Relaxed structures: Ba2SnPbO6

In Ba2SnPbO6, every Sn atom was replaced by Zr, Nb, Ru or Hf. Each began in the structure of Ba2SnPbO6, and the atoms and the lattice relaxed within its symmetry.

Ba2SnPbO6 (P4/mmm), unstable to distortion according to a learned potential, relaxed in vdW-DF-C09 (SIESTA):
{"group": "P4/mmm", "cell": {"a": 4.25, "c": 8.509}, "sites": [["Ba", "2h", 0.5, 0.5, 0.2445], ["O", "2e", 0, 0.5, 0.5], ["O", "2f", 0, 0.5, 0], ["O", "2g", 0, 0, 0.2413], ["Pb", "1b", 0, 0, 0.5], ["Sn", "1a", 0, 0, 0]]}

Ba2ZrPbO6 (P4/mmm), unstable to distortion according to a learned potential, relaxed in vdW-DF-C09 (SIESTA):
{"group": "P4/mmm", "cell": {"a": 4.259, "c": 8.479}, "sites": [["Ba", "2h", 0.5, 0.5, 0.2484], ["O", "2e", 0, 0.5, 0.5], ["O", "2f", 0, 0.5, 0], ["O", "2g", 0, 0, 0.2426], ["Pb", "1b", 0, 0, 0.5], ["Zr", "1a", 0, 0, 0]]}

Ba2NbPbO6 (P4/mmm), unstable to distortion according to a learned potential, relaxed in PBEsol (GPAW):
{"group": "P4/mmm", "cell": {"a": 4.211, "c": 8.545}, "sites": [["Ba", "2h", 0.5, 0.5, 0.2497], ["Nb", "1a", 0, 0, 0], ["O", "2e", 0, 0.5, 0.5], ["O", "2f", 0, 0.5, 0], ["O", "2g", 0, 0, 0.2244], ["Pb", "1b", 0, 0, 0.5]]}

Ba2NbPbO6 (P4/mmm), unstable to distortion according to a learned potential, relaxed in vdW-DF-C09 (SIESTA):
{"group": "P4/mmm", "cell": {"a": 4.242, "c": 8.589}, "sites": [["Ba", "2h", 0.5, 0.5, 0.2515], ["Nb", "1a", 0, 0, 0], ["O", "2e", 0, 0.5, 0.5], ["O", "2f", 0, 0.5, 0], ["O", "2g", 0, 0, 0.2241], ["Pb", "1b", 0, 0, 0.5]]}

Ba2RuPbO6 (P4/mmm), spin-polarized, unstable to distortion according to a learned potential, relaxed in vdW-DF-C09 (SIESTA):
{"group": "P4/mmm", "cell": {"a": 4.191, "c": 8.443}, "sites": [["Ba", "2h", 0.5, 0.5, 0.236], ["O", "2e", 0, 0.5, 0.5], ["O", "2f", 0, 0.5, 0], ["O", "2g", 0, 0, 0.2276], ["Pb", "1b", 0, 0, 0.5], ["Ru", "1a", 0, 0, 0]]}

Ba2HfPbO6 (P4/mmm), unstable to distortion according to a learned potential, relaxed in vdW-DF-C09 (SIESTA):
{"group": "P4/mmm", "cell": {"a": 4.242, "c": 8.46}, "sites": [["Ba", "2h", 0.5, 0.5, 0.2476], ["Hf", "1a", 0, 0, 0], ["O", "2e", 0, 0.5, 0.5], ["O", "2f", 0, 0.5, 0], ["O", "2g", 0, 0, 0.2413], ["Pb", "1b", 0, 0, 0.5]]}
